Relaxed structures from a DFT study of interstitial Ar in HfO2 (P21/c)

They can include metastable forms and reference structures, such as a clean host or a free molecule. Learned potentials proposed many of the starting structures, and made any amorphous part.

A periodic cell (ArHf48O96, charge -1, atomic moments summing to 0.7 μB), relaxed in r2SCAN:
145
Lattice="-4.249 10.3634 -5.2171 -4.249 -10.3634 -5.2171 -6.8419 0 10.4537" pbc="T T T"
Hf -7.704 0.17 -8.838
O -8.756 -1.33 -7.665
O -6.834 -4.279 -7.042
O -6.87 0.835 -7
Hf -10.281 -0.212 -6.716
Hf -7.988 -2.782 -6.306
Hf -8.016 2.372 -6.328
O -6.292 3.46 -6.054
O -6.398 -1.623 -5.796
O -4.515 -9.099 -5.355
O -4.494 -3.883 -5.347
O -4.488 1.244 -5.343
O -9.59 1.268 -5.335
O -4.488 6.429 -5.346
O -9.128 -1.248 -5.089
O -7.271 -3.479 -4.397
O -7.269 1.728 -4.425
O -7.275 6.918 -4.407
Hf -5.548 -7.556 -4.141
Hf -10.67 -2.39 -4.141
Hf -5.563 -2.367 -4.079
Hf -5.553 2.802 -4.147
Hf -5.548 8.03 -4.14
Hf -8.445 -4.962 -3.688
Hf -3.354 -4.936 -3.709
Hf -8.428 0.218 -3.714
Hf -3.344 0.221 -3.7
Hf -8.443 5.407 -3.699
Hf -3.352 5.394 -3.719
O -11.829 -0.844 -3.466
O -6.733 -6.055 -3.409
O -6.727 4.316 -3.429
O -6.742 -0.876 -3.343
O -9.996 1.326 -2.767
O -4.893 6.523 -2.752
O -4.97 -9.016 -2.691
O -10.027 -3.856 -2.722
O -4.907 -3.853 -2.707
O -4.91 1.335 -2.728
O -4.413 -6.506 -2.513
O -9.505 -1.352 -2.517
O -4.418 -1.331 -2.478
O -9.532 3.85 -2.502
O -4.423 3.846 -2.5
O -12.806 0.915 -1.851
O -7.707 -4.315 -1.791
O -2.601 -4.294 -1.804
O -7.696 0.888 -1.811
O -2.596 0.875 -1.815
O -7.708 6.052 -1.807
Hf -11.045 -0.229 -1.628
Hf -5.988 -5.401 -1.527
Hf -5.997 -0.213 -1.502
Hf -5.972 4.986 -1.537
Hf -8.898 -2.813 -1.067
Hf -3.767 -2.801 -1.066
Hf -8.846 2.398 -1.099
Hf -3.764 2.378 -1.089
Hf -8.894 7.554 -1.087
O -12.175 -1.926 -0.978
O -7.169 -6.901 -0.809
O -7.174 -1.724 -0.787
O -2.06 -1.696 -0.798
O -7.135 3.489 -0.803
O -2.065 3.472 -0.809
O -7.185 8.629 -0.801
O -10.311 1.296 -0.186
O -10.434 -3.975 -0.102
O -5.34 -3.923 -0.109
O -5.33 1.27 -0.116
O -10.466 6.448 -0.121
O -5.325 6.46 -0.132
O -9.98 -6.462 0.131
O -4.85 -6.434 0.105
O -9.953 -1.279 0.106
O -4.866 -1.249 0.125
O -9.98 3.944 0.117
O -4.835 3.945 0.112
Ar -12.291 0.071 0.511
O -8.139 -8.636 0.791
O -8.14 -3.47 0.821
O -8.092 1.729 0.808
O -3.032 1.734 0.809
O -8.149 6.9 0.806
O -13.517 2.061 0.973
Hf -6.417 -7.557 1.069
Hf -11.573 -2.458 1.107
Hf -6.428 -2.375 1.092
Hf -6.403 2.821 1.084
Hf -11.599 2.883 1.121
Hf -9.312 -4.984 1.531
Hf -9.299 0.236 1.497
Hf -4.209 0.225 1.53
Hf -9.316 5.391 1.516
O -7.598 -6.058 1.808
O -7.602 -0.865 1.802
O -2.531 -0.865 1.819
O -7.593 4.308 1.79
O -12.669 4.443 1.791
O -12.981 -1.431 2.217
O -10.876 -3.857 2.499
O -5.774 -3.854 2.496
O -10.915 1.343 2.465
O -5.786 1.343 2.502
O -10.878 6.537 2.489
O -10.409 -6.51 2.739
O -10.434 -1.312 2.709
O -5.306 -1.337 2.731
O -10.422 3.849 2.732
O -5.287 3.848 2.73
O -10.392 9.044 2.716
O -8.58 -4.317 3.43
O -8.59 0.868 3.404
O -3.495 0.869 3.426
O -8.604 5.965 3.394
Hf -11.985 -5.387 3.706
Hf -6.855 -5.401 3.695
Hf -12.031 -0.301 3.732
Hf -6.861 -0.209 3.692
Hf -6.872 4.948 3.693
Hf -11.972 4.992 3.717
Hf -9.753 -2.792 4.135
Hf -9.775 2.355 4.125
Hf -4.649 2.381 4.139
Hf -9.729 7.531 4.097
Hf -9.779 -7.958 4.165
O -8.029 -6.915 4.421
O -8.041 -1.71 4.41
O -8.041 3.438 4.414
O -6.214 1.253 5.11
O -10.881 -6.366 5.317
O -10.84 -1.264 5.348
O -5.727 -1.253 5.329
O -10.831 3.915 5.343
O -10.771 9.043 5.314
O -8.966 6.773 5.928
O -9.024 -3.426 6.026
O -9.017 1.711 6.02
Hf -7.29 -2.358 6.305
Hf -7.307 2.803 6.313
Hf -5.077 0.237 6.74
O -8.469 -0.867 7.035
O -8.48 4.29 7.049
O -6.652 1.338 7.717
Hf -7.708 -0.215 8.93

A periodic cell (ArHf48O96, charge +1, atomic moments summing to 0.9 μB), relaxed in r2SCAN:
145
Lattice="-4.249 10.3634 -5.2171 -4.249 -10.3634 -5.2171 -6.8419 0 10.4537" pbc="T T T"
Hf -7.819 0.257 -8.803
O -8.788 -1.3 -7.669
O -6.848 0.88 -7.065
O -6.849 -4.272 -7.036
Hf -10.328 -0.222 -6.683
Hf -8.058 -2.802 -6.298
Hf -8.019 2.395 -6.289
O -6.305 3.47 -6.027
O -6.398 -1.629 -5.929
O -4.503 -3.886 -5.35
O -4.542 -9.112 -5.3
O -9.589 1.254 -5.326
O -4.486 1.272 -5.312
O -4.484 6.448 -5.329
O -9.145 -1.263 -5.085
O -7.289 -3.462 -4.416
O -7.267 1.713 -4.428
O -7.296 6.904 -4.398
Hf -5.602 -7.519 -4.142
Hf -10.699 -2.392 -4.123
Hf -5.565 -2.394 -4.097
Hf -5.565 2.821 -4.121
Hf -5.592 7.99 -4.128
Hf -8.475 -4.959 -3.68
Hf -3.359 -4.949 -3.698
Hf -8.443 0.203 -3.706
Hf -3.342 0.225 -3.667
Hf -8.471 5.394 -3.681
Hf -3.357 5.403 -3.7
O -11.834 -0.827 -3.464
O -6.754 -6.033 -3.408
O -6.735 -0.878 -3.401
O -6.748 4.317 -3.411
O -4.999 -9.005 -2.69
O -10.048 -3.854 -2.702
O -4.923 -3.85 -2.715
O -10.018 1.314 -2.742
O -4.918 1.339 -2.714
O -4.915 6.534 -2.724
O -4.429 -6.513 -2.5
O -9.516 -1.35 -2.514
O -4.43 -1.339 -2.482
O -9.543 3.835 -2.487
O -4.434 3.857 -2.491
O -7.717 -4.318 -1.794
O -2.616 -4.303 -1.797
O -12.831 0.867 -1.776
O -7.714 0.864 -1.81
O -2.61 0.871 -1.789
O -7.732 6.044 -1.789
Hf -11.059 -0.24 -1.613
Hf -6.006 -5.406 -1.514
Hf -6.002 -0.218 -1.511
Hf -6.008 4.964 -1.518
Hf -8.88 -2.81 -1.077
Hf -3.787 -2.805 -1.068
Hf -8.879 2.371 -1.086
Hf -3.795 2.378 -1.078
Hf -8.92 7.546 -1.073
O -12.155 -1.954 -1.017
O -7.181 -6.909 -0.798
O -7.173 -1.731 -0.798
O -2.058 -1.723 -0.794
O -7.167 3.462 -0.798
O -2.086 3.477 -0.806
O -7.205 8.614 -0.795
O -10.447 -3.976 -0.085
O -5.353 -3.933 -0.106
O -10.396 1.27 -0.147
O -5.355 1.256 -0.108
O -10.483 6.437 -0.105
O -5.35 6.443 -0.116
O -9.984 -6.46 0.137
O -4.859 -6.444 0.118
O -9.953 -1.295 0.106
O -4.873 -1.257 0.129
O -9.994 3.926 0.128
O -4.863 3.934 0.121
Ar -12.332 -0.132 0.646
O -8.16 -8.635 0.822
O -8.151 -3.475 0.819
O -8.129 1.718 0.815
O -3.062 1.741 0.821
O -8.175 6.904 0.832
O -13.469 1.958 0.935
Hf -6.427 -7.573 1.082
Hf -11.479 -2.558 1.056
Hf -6.435 -2.383 1.097
Hf -6.422 2.808 1.091
Hf -11.591 2.863 1.123
Hf -9.289 -5.011 1.543
Hf -9.302 0.22 1.516
Hf -4.231 0.221 1.532
Hf -9.334 5.383 1.525
O -7.594 -6.07 1.821
O -7.616 -0.878 1.813
O -2.52 -0.855 1.807
O -7.608 4.304 1.801
O -12.694 4.403 1.808
O -13.043 -1.421 2.354
O -10.869 -3.879 2.501
O -5.793 -3.86 2.506
O -10.939 1.323 2.498
O -5.805 1.335 2.51
O -10.896 6.525 2.505
O -10.416 -6.518 2.746
O -10.479 -1.325 2.704
O -5.315 -1.341 2.739
O -10.434 3.836 2.738
O -5.301 3.844 2.736
O -10.408 9.035 2.75
O -8.583 -4.324 3.438
O -8.612 0.856 3.42
O -3.517 0.859 3.438
O -8.634 5.946 3.424
Hf -11.997 -5.392 3.711
Hf -6.859 -5.41 3.711
Hf -6.869 -0.213 3.707
Hf -6.885 4.934 3.692
Hf -11.981 4.992 3.725
Hf -11.945 -0.21 3.793
Hf -9.748 -2.807 4.141
Hf -9.761 2.375 4.146
Hf -9.729 7.526 4.1
Hf -9.783 -7.966 4.172
Hf -4.663 2.378 4.152
O -8.048 -6.917 4.429
O -8.055 -1.711 4.424
O -8.037 3.426 4.424
O -6.227 1.249 5.13
O -10.885 -6.388 5.331
O -5.745 -1.254 5.353
O -10.86 -1.243 5.352
O -10.839 3.93 5.352
O -10.816 9.118 5.392
O -9.04 -3.432 6.035
O -9.024 1.721 6.045
O -8.973 6.84 5.963
Hf -7.305 -2.368 6.319
Hf -7.308 2.799 6.329
Hf -5.09 0.23 6.762
O -8.48 4.312 7.043
O -8.475 -0.868 7.051
O -6.658 1.335 7.749
Hf -7.731 -0.22 8.942

A periodic cell (ArHf24O48), relaxed in r2SCAN:
73
Lattice="5.9776 -5.1817 -5.2301 5.9776 5.1817 -5.2301 3.3847 0 10.4407" pbc="T T T"
O 8.507 0.9 -7.185
Hf 10.168 -0.216 -6.792
Hf 7.338 -2.823 -6.351
Hf 7.316 2.342 -6.398
O 8.958 -1.639 -5.969
O 10.869 1.25 -5.435
O 6.186 -1.28 -5.187
O 11.248 -1.238 -5.066
O 6.235 3.885 -5.105
O 8.121 1.533 -4.715
O 7.996 -3.404 -4.405
Hf 9.702 -2.334 -4.06
Hf 6.789 0.122 -3.899
Hf 11.999 0.21 -3.686
O 8.498 -0.773 -3.28
O 5.291 -3.882 -2.786
O 5.459 1.288 -2.765
O 10.561 1.379 -2.836
O 5.816 -1.384 -2.584
O 10.84 -1.32 -2.466
O 5.754 3.814 -2.456
Ar 8.239 2.006 -2.393
O 7.609 -4.348 -1.864
O 2.583 0.912 -1.857
O 12.748 0.846 -1.782
Hf 4.29 -0.209 -1.579
Hf 14.455 -0.221 -1.527
Hf 9.162 -0.296 -1.343
Hf 6.443 -2.857 -1.151
O 8.246 -1.963 -0.857
O 3.053 -1.698 -0.894
Hf 6.337 2.437 -0.86
O 7.242 0.484 -0.771
O 8.057 3.668 -0.629
O 9.945 1.287 -0.169
O 4.752 1.306 -0.105
O 5.355 -1.28 0.03
O 10.432 -1.265 0.106
O 12.28 1.711 0.736
O 7.161 -3.463 0.797
Hf 3.854 -2.357 0.94
Hf 8.916 -2.462 1.083
O 7.012 2.047 1.112
Hf 8.893 2.886 1.115
Hf 6.108 0.239 1.372
Hf 0.905 0.198 1.503
Hf 11.109 0.212 1.458
O 7.78 -0.865 1.709
O 2.639 -0.844 1.716
O 12.823 -0.913 1.761
O 7.787 4.413 1.853
O 9.543 1.326 2.44
O 9.598 -3.877 2.477
O 4.425 1.343 2.473
O 10.049 -1.358 2.699
O 4.919 -1.317 2.651
O 10.074 3.855 2.684
O 6.715 0.788 3.384
Hf 8.439 -0.237 3.619
Hf 3.394 -0.187 3.654
Hf 5.571 -2.808 4.057
Hf 5.595 2.353 4.067
O 7.309 -1.768 4.342
O 7.317 3.425 4.385
O 9.089 1.235 5.026
O 9.148 -3.934 5.07
O 4.041 1.236 5.093
O 4.521 -1.263 5.287
O 6.344 1.705 5.981
Hf 8.012 -2.428 6.251
Hf 8.046 2.788 6.287
Hf 5.183 0.203 6.705
O 6.911 -0.86 6.969

A periodic cell (ArHf48O96, charge +2), relaxed in r2SCAN:
145
Lattice="-4.249 10.3634 -5.2171 -4.249 -10.3634 -5.2171 -6.8419 0 10.4537" pbc="T T T"
Hf -7.623 0.214 -8.939
O -8.701 -1.343 -7.728
O -6.844 0.916 -7.117
O -6.856 -4.298 -7.03
Hf -10.294 -0.232 -6.782
Hf -8.038 -2.82 -6.332
Hf -8.05 2.359 -6.342
O -6.375 -1.647 -5.975
O -6.336 3.482 -6.023
O -4.499 -9.106 -5.35
O -9.64 1.235 -5.353
O -4.463 1.276 -5.374
O -4.52 -3.889 -5.334
O -4.496 6.431 -5.335
O -9.15 -1.283 -5.151
O -9.119 3.894 -5.073
O -7.237 1.56 -4.616
O -7.299 -3.423 -4.418
O -7.265 6.851 -4.424
Hf -5.539 2.797 -4.217
Hf -5.573 -7.544 -4.14
Hf -10.722 -2.403 -4.135
Hf -5.592 -2.356 -4.13
Hf -5.569 7.977 -4.14
Hf -8.53 0.114 -3.875
Hf -3.377 -4.957 -3.709
Hf -8.441 -4.923 -3.688
Hf -3.295 0.222 -3.734
Hf -8.47 5.396 -3.688
Hf -3.359 5.388 -3.693
O -6.759 -6.043 -3.41
O -11.834 -0.863 -3.403
O -6.794 4.238 -3.386
O -6.782 -0.817 -3.284
O -4.805 1.284 -2.775
O -4.939 -9.033 -2.74
O -10.038 -3.833 -2.716
O -4.931 -3.844 -2.726
O -9.834 1.316 -2.669
O -4.93 6.498 -2.727
O -4.456 -6.505 -2.5
O -4.396 -1.379 -2.476
O -9.504 -1.308 -2.509
O -4.474 3.823 -2.494
O -9.616 3.873 -2.444
Ar -7.159 1.77 -2.2
O -7.706 -4.273 -1.812
O -2.604 -4.321 -1.826
O -12.805 0.898 -1.819
O -2.574 0.859 -1.805
O -7.722 6.085 -1.835
Hf -6.008 -5.395 -1.52
Hf -5.794 -0.353 -1.457
Hf -11.122 -0.216 -1.515
Hf -6.034 4.975 -1.522
Hf -3.74 -2.872 -1.073
Hf -8.895 -2.793 -1.086
Hf -3.731 2.368 -1.117
Hf -8.92 7.562 -1.093
Hf -9.149 2.571 -0.921
O -7.185 -6.886 -0.778
O -12.312 -1.707 -0.802
O -7.17 -1.665 -0.786
O -2.062 -1.735 -0.8
O -2.062 3.475 -0.811
O -7.209 8.649 -0.795
O -7.315 3.635 -0.607
O -10.464 -3.915 -0.109
O -5.347 -3.939 -0.105
O -8.121 0.785 -0.101
O -10.594 1.319 -0.082
O -5.334 1.255 -0.147
O -5.355 6.445 -0.125
O -10.475 6.453 -0.109
O -9.979 -6.431 0.119
O -10.028 -1.268 0.111
O -4.828 -1.286 0.135
O -4.859 3.942 0.113
O -10.075 3.968 0.186
O -8.125 -8.657 0.805
O -13.281 -3.478 0.807
O -8.152 -3.456 0.787
O -13.314 1.727 0.795
O -3.043 1.736 0.8
O -8.158 6.877 0.804
O -8.225 1.841 0.952
Hf -6.448 -7.54 1.094
Hf -11.589 -2.385 1.088
Hf -6.453 -2.377 1.107
Hf -11.641 2.792 1.146
Hf -6.328 2.917 1.14
Hf -9.351 -4.947 1.513
Hf -4.212 0.242 1.533
Hf -9.376 0.123 1.556
Hf -9.337 5.416 1.577
O -7.633 -6.037 1.804
O -12.747 -0.886 1.82
O -2.522 -0.883 1.794
O -12.763 4.315 1.832
O -7.649 -0.923 1.874
O -7.649 4.254 1.898
O -10.921 -3.838 2.5
O -5.803 -3.837 2.496
O -10.907 1.326 2.501
O -5.792 1.369 2.482
O -10.901 6.514 2.51
O -10.416 -6.502 2.724
O -10.433 -1.322 2.731
O -5.309 -1.317 2.723
O -5.279 3.883 2.733
O -10.394 9.029 2.727
O -10.436 3.844 2.753
O -8.618 -4.264 3.396
O -8.583 0.875 3.416
O -3.483 0.885 3.398
O -8.582 6.073 3.424
Hf -11.975 -5.384 3.701
Hf -6.952 -5.337 3.701
Hf -12.014 -0.187 3.696
Hf -6.877 -0.216 3.714
Hf -11.983 4.968 3.707
Hf -6.877 4.972 3.728
Hf -9.77 -7.984 4.122
Hf -9.742 2.372 4.123
Hf -9.776 7.565 4.144
Hf -9.788 -2.78 4.16
Hf -4.646 2.379 4.154
O -8.064 -6.881 4.421
O -8.072 -1.692 4.453
O -8.051 3.486 4.456
O -6.199 1.265 5.11
O -10.853 -6.419 5.333
O -5.737 -1.255 5.336
O -10.849 9.094 5.339
O -10.875 -1.243 5.354
O -10.855 3.92 5.352
O -9.025 -3.471 6.019
O -8.993 1.714 6.018
Hf -7.303 -2.377 6.308
Hf -7.295 2.818 6.319
Hf -5.081 0.214 6.746
O -8.461 -0.889 7.052
O -8.493 4.299 7.05
O -6.634 1.333 7.716
Hf -7.721 -0.23 8.929

A periodic cell (ArHf24O48, charge +2), relaxed in r2SCAN:
73
Lattice="5.9776 -5.1817 -5.2301 5.9776 5.1817 -5.2301 3.3847 0 10.4407" pbc="T T T"
O 8.512 0.95 -7.049
Hf 10.185 -0.19 -6.772
Hf 7.279 2.447 -6.363
Hf 7.286 -2.762 -6.343
O 9.007 -1.701 -6.078
O 11.01 1.271 -5.363
O 6.204 -1.203 -5.191
O 11.269 -1.301 -5.131
O 6.213 3.975 -5.14
O 8.036 1.773 -4.466
O 7.976 -3.425 -4.446
Hf 9.693 -2.423 -4.181
O 13.798 -0.107 -4.213
Hf 9.71 2.879 -4.187
Hf 6.856 0.264 -3.78
Hf 11.745 0.018 -3.641
O 8.554 -0.854 -3.456
O 5.272 -3.768 -2.789
O 10.335 1.328 -2.772
O 5.279 1.377 -2.781
O 5.758 -1.278 -2.611
O 10.788 -1.379 -2.511
O 5.782 3.9 -2.511
O 7.573 -4.26 -1.787
O 12.613 0.745 -1.759
O 7.531 0.827 -1.843
O 2.457 0.889 -1.83
Hf 9.229 -0.192 -1.555
Hf 4.181 -0.15 -1.589
Hf 14.424 -0.169 -1.495
Hf 6.355 -2.697 -1.294
Hf 6.414 2.397 -1.15
O 8.2 3.37 -0.961
O 3.042 -1.68 -0.851
O 8.149 -1.774 -0.753
O 4.831 1.268 -0.153
O 9.945 1.292 -0.147
O 5.368 -1.221 0.021
O 10.589 -1.145 0.041
O 7.163 1.759 0.72
O 12.261 1.843 0.751
Hf 9.241 -2.18 1.046
Hf 8.923 2.791 0.958
Hf 6.019 0.268 1.448
Ar 6.867 -2.873 1.486
Hf 0.848 0.24 1.512
Hf 11.188 0.329 1.503
O 7.915 -0.667 1.672
O 2.593 -0.797 1.761
O 12.881 -0.776 1.754
O 7.474 3.997 2.005
O 9.536 -3.71 2.472
O 4.439 1.323 2.451
O 9.594 1.429 2.454
O 9.946 3.953 2.644
O 4.905 -1.316 2.659
O 10.154 -1.23 2.677
O 6.754 0.879 3.355
Hf 8.489 -0.148 3.623
Hf 3.319 -0.18 3.664
Hf 5.532 -2.777 4.099
Hf 5.612 2.36 4.087
O 7.303 -1.721 4.265
O 7.318 3.441 4.387
O 9.115 1.311 5.05
O 9.074 -3.889 5.074
O 3.997 1.337 5.079
O 4.487 -1.214 5.266
O 6.269 1.794 6.017
Hf 8.013 -2.303 6.203
Hf 8.014 2.839 6.278
Hf 5.104 0.246 6.718
O 6.836 -0.8 6.946

A periodic cell (ArHf24O48, charge -1, atomic moments summing to 0.8 μB), relaxed in r2SCAN:
73
Lattice="5.9776 -5.1817 -5.2301 5.9776 5.1817 -5.2301 3.3847 0 10.4407" pbc="T T T"
O 8.409 0.812 -7.025
Hf 10.164 -0.269 -6.766
Hf 7.273 -2.846 -6.311
Hf 7.273 2.359 -6.337
O 9.027 -1.825 -6.085
O 10.577 1.185 -5.233
O 6.219 -1.282 -5.106
O 11.345 -1.298 -5.141
O 6.174 3.918 -5.135
O 8.012 -3.472 -4.405
O 7.929 1.806 -4.43
Hf 9.799 -2.397 -4.212
Hf 9.694 2.806 -4.107
Hf 6.882 0.226 -3.746
Hf 11.941 0.199 -3.701
O 8.679 -0.703 -3.613
O 5.137 -3.925 -2.751
O 5.256 1.271 -2.754
O 10.416 1.368 -2.691
O 5.761 -1.408 -2.475
O 10.894 -1.325 -2.525
O 5.734 3.766 -2.546
Ar 8.447 -2.474 -1.895
O 7.622 0.942 -1.925
O 12.737 0.922 -1.853
O 7.394 -4.601 -1.761
O 2.453 0.828 -1.788
Hf 4.189 -0.245 -1.526
Hf 14.421 -0.216 -1.546
Hf 9.323 -0.084 -1.486
Hf 6.41 2.346 -1.12
Hf 6.081 -3.03 -1.04
O 3.015 -1.768 -0.829
O 8.169 3.368 -0.82
O 4.868 1.224 -0.166
O 8.012 -0.81 -0.09
O 10.016 1.294 -0.123
O 5.259 -1.323 0.134
O 10.485 -1.31 0.077
O 7.149 -3.48 0.664
O 7.153 1.714 0.8
O 12.282 1.685 0.809
Hf 8.816 -2.262 1.104
Hf 8.86 2.79 1.089
Hf 6.109 0.106 1.479
Hf 0.835 0.17 1.53
Hf 11.108 0.19 1.506
O 2.566 -0.858 1.784
O 12.784 -0.931 1.785
O 7.69 4.318 1.788
O 7.488 -1.225 2.205
O 4.507 1.281 2.416
O 9.528 -3.855 2.493
O 9.5 1.29 2.459
O 9.984 -1.336 2.707
O 9.986 3.826 2.716
O 4.85 -1.337 2.76
O 6.791 0.88 3.371
Hf 3.29 -0.267 3.699
Hf 8.444 -0.26 3.758
Hf 5.587 -2.766 4.149
Hf 5.57 2.337 4.089
O 7.263 3.457 4.394
O 7.214 -1.641 4.609
O 9.081 -3.926 5.101
O 3.954 1.249 5.064
O 9.081 1.246 5.093
O 4.448 -1.254 5.362
O 6.295 1.666 5.986
Hf 8.005 2.769 6.286
Hf 8.007 -2.374 6.355
Hf 5.096 0.214 6.742
O 6.796 -0.898 7.078

A periodic cell (ArHf24O48, charge +2), relaxed in HSE06:
73
Lattice="5.9776 -5.1817 -5.2301 5.9776 5.1817 -5.2301 3.3847 0 10.4407" pbc="T T T"
O 8.415 0.777 -7
Hf 10.142 -0.268 -6.769
Hf 7.366 2.398 -6.355
Hf 7.278 -2.786 -6.342
O 9.03 -1.797 -6.096
O 10.935 1.176 -5.396
O 6.192 -1.196 -5.189
O 11.292 -1.303 -5.137
O 6.255 4.012 -5.135
O 7.866 -3.299 -4.391
O 8.087 1.877 -4.391
Hf 9.982 2.552 -4.298
Hf 9.729 -2.351 -4.164
Hf 6.533 -4.803 -3.719
Hf 12.063 0.135 -3.736
Hf 6.894 0.244 -3.748
O 8.656 -0.757 -3.526
O 10.489 1.283 -2.787
O 5.317 1.369 -2.757
O 5.178 -3.76 -2.725
O 5.837 -1.314 -2.599
O 10.915 -1.345 -2.542
O 5.756 3.904 -2.535
O 7.647 -4.339 -1.997
O 8.342 3.309 -1.906
O 2.482 0.815 -1.762
O 7.553 0.773 -1.8
O 12.744 0.867 -1.846
Hf 4.28 -0.224 -1.614
Hf 9.339 -0.19 -1.571
Hf 14.466 -0.2 -1.568
Hf 6.528 -2.786 -1.162
Hf 6.425 2.366 -1.137
O 3.224 -1.911 -1.024
O 8.243 -1.781 -0.902
O 7.94 3.822 -0.598
O 4.889 1.237 -0.151
O 9.954 1.307 -0.188
O 5.441 -1.292 0.025
O 10.482 -1.215 0.067
O 7.216 -3.484 0.729
O 7.234 1.741 0.719
O 12.228 1.809 0.775
Ar 2.891 -0.371 0.967
Hf 8.918 -2.359 1.054
Hf 8.976 2.78 1.107
Hf 6.064 0.233 1.461
Hf 11.136 0.221 1.474
O 7.748 -0.848 1.742
O 12.878 -0.799 1.726
O 7.768 4.269 1.813
O 9.553 -3.837 2.478
O 4.421 1.342 2.474
O 9.569 1.342 2.469
O 4.858 -1.311 2.594
O 10.038 -1.327 2.668
O 10.085 3.847 2.684
O 6.748 0.897 3.357
Hf 8.49 -0.176 3.652
Hf 3.473 -0.082 3.722
Hf 5.573 -2.788 4.069
Hf 5.617 2.428 4.113
O 7.256 -1.672 4.343
O 7.337 3.46 4.382
O 9.003 -3.861 5.08
O 4.046 1.292 5.116
O 9.168 1.311 5.081
O 4.46 -1.226 5.27
O 6.316 1.787 6.03
Hf 7.976 -2.276 6.229
Hf 8.056 2.816 6.263
Hf 5.155 0.255 6.747
O 6.899 -0.749 6.938

A periodic cell (ArHf24O48, charge +1, net moment 1 μB), relaxed in HSE06:
73
Lattice="5.9776 -5.1817 -5.2301 5.9776 5.1817 -5.2301 3.3847 0 10.4407" pbc="T T T"
O 8.407 0.769 -7.046
Hf 10.133 -0.238 -6.736
Hf 7.347 2.372 -6.375
Hf 7.275 -2.784 -6.302
O 9.02 -1.768 -6.042
O 10.885 1.219 -5.339
O 6.193 -1.207 -5.169
O 11.31 -1.264 -5.103
O 6.268 3.952 -5.096
O 8.102 1.694 -4.518
O 7.837 -3.224 -4.316
Hf 9.853 2.642 -4.208
Hf 9.729 -2.328 -4.123
Hf 6.888 0.239 -3.754
Hf 12.039 0.173 -3.715
Hf 6.668 -4.921 -3.607
O 8.644 -0.777 -3.457
O 8.283 3.776 -2.913
O 5.329 1.341 -2.777
O 10.466 1.32 -2.761
O 5.231 -3.823 -2.699
O 5.838 -1.332 -2.569
O 10.905 -1.334 -2.51
O 5.7 3.875 -2.479
O 7.638 -4.304 -1.871
O 2.515 0.872 -1.805
O 7.632 0.906 -1.85
O 12.74 0.86 -1.818
Hf 4.291 -0.23 -1.643
Hf 9.335 -0.19 -1.54
Hf 14.468 -0.212 -1.537
Hf 6.475 -2.784 -1.101
Hf 6.447 2.388 -1.109
O 3.207 -1.943 -1.049
O 8.18 -1.716 -0.839
O 8.104 3.565 -0.744
O 4.956 1.274 -0.177
O 9.987 1.29 -0.165
O 5.407 -1.284 0.065
O 10.47 -1.243 0.086
Ar 3.025 -0.115 0.62
O 7.204 -3.471 0.773
O 7.224 1.727 0.779
O 12.269 1.77 0.79
Hf 8.912 -2.366 1.076
Hf 8.938 2.798 1.083
Hf 6.044 0.229 1.486
Hf 11.13 0.207 1.477
O 7.731 -0.859 1.774
O 12.851 -0.842 1.753
O 7.759 4.298 1.811
O 9.547 -3.842 2.502
O 4.409 1.335 2.475
O 9.557 1.342 2.461
O 4.872 -1.315 2.663
O 10.031 -1.336 2.693
O 10.068 3.858 2.702
O 6.734 0.876 3.386
Hf 8.477 -0.187 3.665
Hf 3.411 -0.195 3.757
Hf 5.597 -2.796 4.101
Hf 5.586 2.394 4.119
O 7.296 -1.714 4.368
O 7.318 3.455 4.391
O 9.063 -3.924 5.124
O 4.017 1.28 5.122
O 9.134 1.29 5.07
O 4.502 -1.229 5.313
O 6.314 1.757 6.014
Hf 8.022 -2.342 6.258
Hf 8.04 2.807 6.27
Hf 5.151 0.251 6.753
O 6.903 -0.791 6.941

A periodic cell (ArHf24O48), relaxed in HSE06:
73
Lattice="5.9776 -5.1817 -5.2301 5.9776 5.1817 -5.2301 3.3847 0 10.4407" pbc="T T T"
O 8.424 0.774 -7.05
Hf 10.153 -0.225 -6.729
Hf 7.346 2.362 -6.37
Hf 7.274 -2.781 -6.309
O 9.021 -1.762 -6.032
O 10.864 1.235 -5.335
O 6.192 -1.208 -5.173
O 11.308 -1.248 -5.093
O 6.25 3.928 -5.103
O 8.084 1.667 -4.526
O 7.806 -3.176 -4.282
Hf 9.725 -2.311 -4.119
Hf 9.764 2.736 -4.15
Hf 6.887 0.232 -3.765
Hf 12.008 0.2 -3.706
Hf 6.759 -4.987 -3.593
O 8.647 -0.772 -3.446
O 8.307 3.849 -3.042
O 5.34 1.33 -2.808
O 10.441 1.343 -2.752
O 5.262 -3.857 -2.705
O 5.838 -1.344 -2.566
O 10.891 -1.326 -2.498
O 5.704 3.864 -2.474
O 2.531 0.92 -1.873
O 7.647 0.917 -1.858
O 7.634 -4.312 -1.835
O 12.725 0.868 -1.806
Hf 4.309 -0.214 -1.676
Hf 9.333 -0.194 -1.527
Hf 14.449 -0.219 -1.524
Hf 6.44 -2.801 -1.092
Hf 6.519 2.421 -1.113
O 3.178 -1.914 -1.02
O 8.161 -1.715 -0.837
O 8.097 3.596 -0.584
O 5.044 1.297 -0.226
O 9.995 1.274 -0.145
O 5.393 -1.278 0.07
O 10.465 -1.26 0.092
Ar 3.084 0.058 0.468
O 7.199 -3.48 0.778
O 7.257 1.702 0.795
O 12.289 1.747 0.797
Hf 8.908 -2.383 1.066
Hf 8.928 2.823 1.126
Hf 6.048 0.235 1.466
Hf 11.131 0.2 1.485
O 7.73 -0.876 1.776
O 12.84 -0.868 1.767
O 7.717 4.289 1.876
O 4.423 1.341 2.443
O 9.539 -3.852 2.488
O 9.569 1.325 2.477
O 4.89 -1.314 2.677
O 10.031 -1.347 2.695
O 10.065 3.865 2.716
O 6.74 0.871 3.379
Hf 3.338 -0.284 3.725
Hf 8.471 -0.198 3.663
Hf 5.589 -2.794 4.116
Hf 5.566 2.367 4.105
O 7.306 -1.733 4.375
O 7.293 3.455 4.405
O 9.092 -3.939 5.112
O 4.007 1.253 5.097
O 9.121 1.28 5.06
O 4.516 -1.26 5.322
O 6.313 1.731 5.985
Hf 8.049 -2.379 6.265
Hf 8.028 2.801 6.269
Hf 5.146 0.241 6.727
O 6.903 -0.82 6.936
